Relaxed structures: TaPt2Se3Te3

Hydrostatic pressure was applied to TaPt2Se3Te3. The atoms and the lattice relaxed at each pressure.

TaPt2Se3Te3 (Cm), relaxed in rVV10:
{"group": "Cm", "cell": {"a": 19.422, "b": 3.849, "c": 6.228, "beta": 91.61}, "sites": [["Pt", "2a", 0.0023, 0, 0.0173], ["Pt", "2a", 0.1787, 0.5, 0.9905], ["Se", "2a", 0.1116, 0, 0.7874], ["Se", "2a", 0.2214, 0, 0.2498], ["Se", "2a", 0.4424, 0, 0.7996], ["Ta", "2a", 0.3139, 0, 0.9815], ["Te", "2a", 0.0658, 0.5, 0.2532], ["Te", "2a", 0.2774, 0.5, 0.6718], ["Te", "2a", 0.3865, 0.5, 0.2489]]}

TaPt2Se3Te3 (Cm), relaxed in HSE06+D3(BJ):
{"group": "Cm", "cell": {"a": 18.764, "b": 3.718, "c": 5.871, "beta": 91.56}, "sites": [["Pt", "2a", 0.0029, 0, 0.0156], ["Pt", "2a", 0.1785, 0.5, 0.9918], ["Se", "2a", 0.1128, 0, 0.7808], ["Se", "2a", 0.219, 0, 0.2592], ["Se", "2a", 0.4427, 0, 0.791], ["Ta", "2a", 0.3138, 0, 0.9813], ["Te", "2a", 0.0659, 0.5, 0.2629], ["Te", "2a", 0.2772, 0.5, 0.6591], ["Te", "2a", 0.3872, 0.5, 0.2583]]}

TaPt2Se3Te3 (Cm), at 2 GPa, relaxed in r2SCAN+D3(BJ):
{"group": "Cm", "cell": {"a": 18.931, "b": 3.748, "c": 5.957, "beta": 91.29}, "sites": [["Pt", "2a", 0.0028, 0, 0.0167], ["Pt", "2a", 0.1783, 0.5, 0.9917], ["Se", "2a", 0.1123, 0, 0.7824], ["Se", "2a", 0.2197, 0, 0.255], ["Se", "2a", 0.4432, 0, 0.7926], ["Ta", "2a", 0.3145, 0, 0.9812], ["Te", "2a", 0.0652, 0.5, 0.2604], ["Te", "2a", 0.2771, 0.5, 0.6642], ["Te", "2a", 0.3869, 0.5, 0.256]]}

TaPt2Se3Te3 (Cm), at 2 GPa, relaxed in rVV10:
{"group": "Cm", "cell": {"a": 19.308, "b": 3.828, "c": 5.985, "beta": 91.93}, "sites": [["Pt", "2a", 0.0026, 0, 0.0157], ["Pt", "2a", 0.1785, 0.5, 0.9884], ["Se", "2a", 0.1111, 0, 0.7754], ["Se", "2a", 0.2201, 0, 0.2587], ["Se", "2a", 0.4418, 0, 0.7887], ["Ta", "2a", 0.3141, 0, 0.9848], ["Te", "2a", 0.066, 0.5, 0.2645], ["Te", "2a", 0.2779, 0.5, 0.6645], ["Te", "2a", 0.388, 0.5, 0.2593]]}

TaPt2Se3Te3 (Cm), at 2 GPa, relaxed in HSE06+D3(BJ):
{"group": "Cm", "cell": {"a": 18.649, "b": 3.702, "c": 5.706, "beta": 91.88}, "sites": [["Pt", "2a", 0.0031, 0, 0.0142], ["Pt", "2a", 0.1785, 0.5, 0.9899], ["Se", "2a", 0.1123, 0, 0.7716], ["Se", "2a", 0.2182, 0, 0.2662], ["Se", "2a", 0.4421, 0, 0.7828], ["Ta", "2a", 0.3138, 0, 0.984], ["Te", "2a", 0.0662, 0.5, 0.2711], ["Te", "2a", 0.2775, 0.5, 0.6542], ["Te", "2a", 0.3884, 0.5, 0.2661]]}

TaPt2Se3Te3 (Cm), at 4 GPa, relaxed in r2SCAN+D3(BJ):
{"group": "Cm", "cell": {"a": 18.831, "b": 3.731, "c": 5.797, "beta": 91.59}, "sites": [["Pt", "2a", 0.003, 0, 0.0157], ["Pt", "2a", 0.1783, 0.5, 0.9901], ["Se", "2a", 0.1119, 0, 0.7743], ["Se", "2a", 0.219, 0, 0.2614], ["Se", "2a", 0.4426, 0, 0.7852], ["Ta", "2a", 0.3146, 0, 0.9831], ["Te", "2a", 0.0655, 0.5, 0.2684], ["Te", "2a", 0.2772, 0.5, 0.6587], ["Te", "2a", 0.388, 0.5, 0.2631]]}

TaPt2Se3Te3 (Cm), at 4 GPa, relaxed in rVV10:
{"group": "Cm", "cell": {"a": 19.19, "b": 3.806, "c": 5.848, "beta": 91.99}, "sites": [["Pt", "2a", 0.0029, 0, 0.0141], ["Pt", "2a", 0.1784, 0.5, 0.9879], ["Se", "2a", 0.111, 0, 0.7683], ["Se", "2a", 0.2192, 0, 0.2646], ["Se", "2a", 0.4416, 0, 0.7814], ["Ta", "2a", 0.3142, 0, 0.9867], ["Te", "2a", 0.0658, 0.5, 0.2716], ["Te", "2a", 0.2781, 0.5, 0.6604], ["Te", "2a", 0.3888, 0.5, 0.265]]}

TaPt2Se3Te3 (Cm), at 4 GPa, relaxed in HSE06+D3(BJ):
{"group": "Cm", "cell": {"a": 18.548, "b": 3.686, "c": 5.607, "beta": 92.0}, "sites": [["Pt", "2a", 0.0032, 0, 0.013], ["Pt", "2a", 0.1785, 0.5, 0.9891], ["Se", "2a", 0.1121, 0, 0.7657], ["Se", "2a", 0.2175, 0, 0.2708], ["Se", "2a", 0.4419, 0, 0.7769], ["Ta", "2a", 0.3139, 0, 0.9856], ["Te", "2a", 0.0662, 0.5, 0.2766], ["Te", "2a", 0.2776, 0.5, 0.6516], ["Te", "2a", 0.3892, 0.5, 0.2707]]}

TaPt2Se3Te3 (Cm), at 8 GPa, relaxed in r2SCAN+D3(BJ):
{"group": "Cm", "cell": {"a": 18.634, "b": 3.698, "c": 5.61, "beta": 91.91}, "sites": [["Pt", "2a", 0.0033, 0, 0.0139], ["Pt", "2a", 0.1784, 0.5, 0.9885], ["Se", "2a", 0.1115, 0, 0.7637], ["Se", "2a", 0.218, 0, 0.27], ["Se", "2a", 0.442, 0, 0.7749], ["Ta", "2a", 0.3146, 0, 0.9857], ["Te", "2a", 0.0656, 0.5, 0.2788], ["Te", "2a", 0.2774, 0.5, 0.6528], ["Te", "2a", 0.3893, 0.5, 0.2717]]}

TaPt2Se3Te3 (Cm), at 8 GPa, relaxed in rVV10:
{"group": "Cm", "cell": {"a": 18.965, "b": 3.764, "c": 5.676, "beta": 92.11}, "sites": [["Pt", "2a", 0.0032, 0, 0.0117], ["Pt", "2a", 0.1785, 0.5, 0.9872], ["Se", "2a", 0.111, 0, 0.7587], ["Se", "2a", 0.218, 0, 0.2729], ["Se", "2a", 0.4413, 0, 0.7712], ["Ta", "2a", 0.3143, 0, 0.9892], ["Te", "2a", 0.0655, 0.5, 0.2814], ["Te", "2a", 0.2784, 0.5, 0.6554], ["Te", "2a", 0.3899, 0.5, 0.2724]]}

TaPt2Se3Te3 (Cm), at 8 GPa, relaxed in HSE06+D3(BJ):
{"group": "Cm", "cell": {"a": 18.367, "b": 3.654, "c": 5.469, "beta": 92.06}, "sites": [["Pt", "2a", 0.0035, 0, 0.0106], ["Pt", "2a", 0.1784, 0.5, 0.9885], ["Se", "2a", 0.112, 0, 0.7571], ["Se", "2a", 0.2165, 0, 0.2781], ["Se", "2a", 0.4415, 0, 0.7677], ["Ta", "2a", 0.314, 0, 0.9882], ["Te", "2a", 0.0658, 0.5, 0.2847], ["Te", "2a", 0.2779, 0.5, 0.6483], ["Te", "2a", 0.3903, 0.5, 0.2769]]}
